Relaxed structures: SrTl2O2

Sheets with different numbers of (0001) layers were taken from layered SrTl2O2, stacked as in the bulk. Indices refer to the conventional cell of the ordered crystal (R-3m). Each sheet stands free in vacuum, and its atoms and in-plane lattice relaxed.

SrTl2O2 (R-3m), relaxed in r2SCAN+D4 (our DFT code):
{"group": "R-3m", "cell": {"a": 3.608, "c": 27.744}, "sites": [["O", "6c", 0, 0, 0.3845], ["Sr", "3a", 0, 0, 0], ["Tl", "6c", 0, 0, 0.2271]]}

SrTl2O2 (R-3m), relaxed in vdW-DF-cx (SIESTA):
{"group": "R-3m", "cell": {"a": 3.635, "c": 27.198}, "sites": [["O", "6c", 0, 0, 0.3851], ["Sr", "3a", 0, 0, 0], ["Tl", "6c", 0, 0, 0.2252]]}

A sheet of SrTl2O2 (R-3m), 1 layer, relaxed in HSE06+D3 (VASP):
5
Lattice="3.5895 0 0 -1.7948 3.1086 0 0 0 18.9431" pbc="T T F"
Tl 0 2.072 6.496
O 1.795 1.036 8.035
Sr 0 0 9.472
O 0 2.072 10.909
Tl 1.795 1.036 12.447

A sheet of SrTl2O2 (R-3m), 1 layer, relaxed in rVV10 (our DFT code):
5
Lattice="3.6445 0 0 -1.8223 3.1562 0 0 0 18.9431" pbc="T T F"
Tl 0 2.104 6.474
O 1.822 1.052 8.046
Sr 0 0 9.472
O 0 2.104 10.897
Tl 1.822 1.052 12.469

A sheet of SrTl2O2 (R-3m), 1 layer, relaxed in r2SCAN+D3(BJ) (our DFT code):
5
Lattice="3.5898 0 0 -1.7949 3.1088 0 0 0 18.9431" pbc="T T F"
Tl 0 2.073 6.506
O 1.795 1.036 8.044
Sr 0 0 9.472
O 0 2.073 10.899
Tl 1.795 1.036 12.437

A sheet of SrTl2O2 (R-3m), 1 layer, relaxed in r2SCAN+D4 (our DFT code):
5
Lattice="3.5953 0 0 -1.7977 3.1137 0 0 0 18.9431" pbc="T T F"
Tl 0 2.076 6.508
O 1.798 1.038 8.046
Sr 0 0 9.472
O 0 2.076 10.897
Tl 1.798 1.038 12.435

A sheet of SrTl2O2 (R-3m), 1 layer, relaxed in vdW-DF-cx (SIESTA):
5
Lattice="3.6164 0 0 -1.8082 3.1319 0 0 0 18.9431" pbc="T T F"
Tl 0 2.088 6.507
O 1.808 1.044 8.058
Sr 0 0 9.472
O 0 2.088 10.885
Tl 1.808 1.044 12.436

A sheet of SrTl2O2 (R-3m), 2 layers, relaxed in HSE06+D3 (VASP):
10
Lattice="3.596 0 0 -1.798 3.1142 0 0 0 28.1084" pbc="T T F"
Tl 0 2.076 6.443
O 1.798 1.038 7.979
Sr 0 0 9.415
O 0 2.076 10.849
Tl 1.798 1.038 12.374
Tl 0 0 15.734
O 0 2.076 17.259
Sr 1.798 1.038 18.694
O 0 0 20.129
Tl 0 2.076 21.665

A sheet of SrTl2O2 (R-3m), 2 layers, relaxed in rVV10 (our DFT code):
10
Lattice="3.6551 0 0 -1.8275 3.1654 0 0 0 28.1084" pbc="T T F"
Tl 0 2.11 6.469
O 1.828 1.055 8.038
Sr 0 0 9.46
O 0 2.11 10.882
Tl 1.828 1.055 12.439
Tl 0 0 15.669
O 0 2.11 17.227
Sr 1.828 1.055 18.649
O 0 0 20.07
Tl 0 2.11 21.639

A sheet of SrTl2O2 (R-3m), 2 layers, relaxed in r2SCAN+D3(BJ) (our DFT code):
10
Lattice="3.5959 0 0 -1.7979 3.1141 0 0 0 28.1084" pbc="T T F"
Tl 0 2.076 6.483
O 1.798 1.038 8.018
Sr 0 0 9.444
O 0 2.076 10.866
Tl 1.798 1.038 12.395
Tl 0 0 15.714
O 0 2.076 17.242
Sr 1.798 1.038 18.665
O 0 0 20.09
Tl 0 2.076 21.625

A sheet of SrTl2O2 (R-3m), 2 layers, relaxed in r2SCAN+D4 (our DFT code):
10
Lattice="3.6015 0 0 -1.8008 3.119 0 0 0 28.1084" pbc="T T F"
Tl 0 2.079 6.464
O 1.801 1.04 8
Sr 0 0 9.423
O 0 2.079 10.846
Tl 1.801 1.04 12.375
Tl 0 0 15.733
O 0 2.079 17.263
Sr 1.801 1.04 18.685
O 0 0 20.109
Tl 0 2.079 21.644

A sheet of SrTl2O2 (R-3m), 2 layers, relaxed in vdW-DF-cx (SIESTA):
10
Lattice="3.6257 0 0 -1.8129 3.14 0 0 0 28.1084" pbc="T T F"
Tl 0 2.093 6.553
O 1.813 1.047 8.1
Sr 0 0 9.51
O 0 2.093 10.921
Tl 1.813 1.047 12.459
Tl 0 0 15.649
O 0 2.093 17.188
Sr 1.813 1.047 18.598
O 0 0 20.009
Tl 0 2.093 21.556

A sheet of SrTl2O2 (R-3m), 3 layers, relaxed in HSE06+D3 (VASP):
15
Lattice="3.5986 0 0 -1.7993 3.1165 0 0 0 37.2737" pbc="T T F"
Tl 0 2.078 6.437
O 1.799 1.039 7.971
Sr 0 0 9.406
O 0 2.078 10.839
Tl 1.799 1.039 12.36
Tl 0 0 15.685
O 0 2.078 17.206
Sr 1.799 1.039 18.637
O 0 0 20.068
Tl 0 2.078 21.589
Tl 1.799 1.039 24.913
O 0 0 26.435
Sr 0 2.078 27.868
O 1.799 1.039 29.303
Tl 0 0 30.837

A sheet of SrTl2O2 (R-3m), 3 layers, relaxed in rVV10 (our DFT code):
15
Lattice="3.6588 0 0 -1.8294 3.1686 0 0 0 37.2737" pbc="T T F"
Tl 0 2.112 6.457
O 1.829 1.056 8.024
Sr 0 0 9.445
O 0 2.112 10.866
Tl 1.829 1.056 12.423
Tl 0 0 15.66
O 0 2.112 17.217
Sr 1.829 1.056 18.637
O 0 0 20.057
Tl 0 2.112 21.614
Tl 1.829 1.056 24.851
O 0 0 26.408
Sr 0 2.112 27.829
O 1.829 1.056 29.249
Tl 0 0 30.816

A sheet of SrTl2O2 (R-3m), 3 layers, relaxed in r2SCAN+D3(BJ) (our DFT code):
15
Lattice="3.5986 0 0 -1.7993 3.1164 0 0 0 37.2737" pbc="T T F"
Tl 0 2.078 6.487
O 1.799 1.039 8.021
Sr 0 0 9.445
O 0 2.078 10.867
Tl 1.799 1.039 12.394
Tl 0 0 15.69
O 0 2.078 17.216
Sr 1.799 1.039 18.637
O 0 0 20.058
Tl 0 2.078 21.584
Tl 1.799 1.039 24.88
O 0 0 26.407
Sr 0 2.078 27.829
O 1.799 1.039 29.252
Tl 0 0 30.787

A sheet of SrTl2O2 (R-3m), 3 layers, relaxed in r2SCAN+D4 (our DFT code):
15
Lattice="3.605 0 0 -1.8025 3.122 0 0 0 37.2737" pbc="T T F"
Tl 0 2.081 6.447
O 1.803 1.041 7.981
Sr 0 0 9.403
O 0 2.081 10.824
Tl 1.803 1.041 12.351
Tl 0 0 15.69
O 0 2.081 17.216
Sr 1.803 1.041 18.637
O 0 0 20.057
Tl 0 2.081 21.584
Tl 1.803 1.041 24.923
O 0 0 26.45
Sr 0 2.081 27.871
O 1.803 1.041 29.293
Tl 0 0 30.827

A sheet of SrTl2O2 (R-3m), 3 layers, relaxed in vdW-DF-cx (SIESTA):
15
Lattice="3.6288 0 0 -1.8144 3.1427 0 0 0 37.2737" pbc="T T F"
Tl 0 2.095 6.603
O 1.814 1.048 8.149
Sr 0 0 9.559
O 0 2.095 10.969
Tl 1.814 1.048 12.506
Tl 0 0 15.691
O 0 2.095 17.227
Sr 1.814 1.048 18.637
O 0 0 20.046
Tl 0 2.095 21.583
Tl 1.814 1.048 24.768
O 0 0 26.305
Sr 0 2.095 27.714
O 1.814 1.048 29.125
Tl 0 0 30.671
